Computed properties of AuPd4In (Cmmm)

This crystal was derived from AuAg4In (Cmmm) by replacing Ag by Pd.

r2SCAN: meta-GGA DFT (our DFT code), gave the structure
HSE06: hybrid DFT (our DFT code), relaxed for itself
PBEsol: plane-wave DFT (our DFT code), relaxed for itself
PET-OMat-S: machine-learned potential, relaxed for itself

Computing times, on virtual CPUs of a shared AMD EPYC server
Method | k-points | One run
r2SCAN (our DFT code) | 10×10×10 | 90 s on 1 CPU
r2SCAN (VASP) | 10×10×10 | not given
PBEsol (our DFT code) | 10×10×10 | 59 s on 1 CPU
HLE17 (VASP) | 10×10×10 | not given
r2SCAN+rVV10 (our DFT code) | 10×10×10 | 71 s on 1 CPU
HSE06 (our DFT code) | 8×8×8 | 37 s on 8 CPUs
HSEsol (our DFT code) | 8×8×8 | 36 s on 8 CPUs
PET-OMat-S | n/a | under 1 s on 1 CPU
One run is the wall time to compute the 6-atom cell from scratch, at fixed geometry with those k-points, plus any analysis of its bands, orbitals and charges, which differs between methods.

HSE06 tends to make a metal's bands too wide and its moments too large, so a GGA is often nearer to measurement. The density of states is a broadened average over interpolated bands, and can be 20% or more from the value at the Fermi level itself.

Property | r2SCAN | HSE06 | PBEsol | PET-OMat-S
Formation energy (eV/atom) | −0.338 | −0.436 | −0.308 | −0.313
Volume per atom (Å³) | 16.07 | 16.15 | 15.68 | 16.51
Bulk modulus (GPa) | 162 | 151 | 178 | 144
Density of states at E_F (states/eV per atom) | 0.37 | 0.24 | 0.46 | n/a
Shear modulus (GPa) | 44 | n/a | 51 | 42
Debye temperature from elasticity (K) | 249 | n/a | 266 | 242
Highest phonon at Γ (cm⁻¹) | n/a | 187 | 198 | 180

It has no band gap in r2SCAN, and the states at the Fermi level are mainly Pd d. It has none in HSE06 or HSEsol either.

At 0 K, PBEsol finds no imaginary vibration at the zone centre.

The crystal is orthorhombic (Cmmm). Its primitive cell in fractional coordinates:
a, b, c = 5.941, 5.941, 4.153 Å; α, β, γ = 90°, 90°, 138.88°
Pd 0.6678 0.3322 0
Pd 0.3322 0.6678 0
Pd 0.8328 0.1672 0.5
Pd 0.1672 0.8328 0.5
In 0.5 0.5 0.5
Au 0 0 0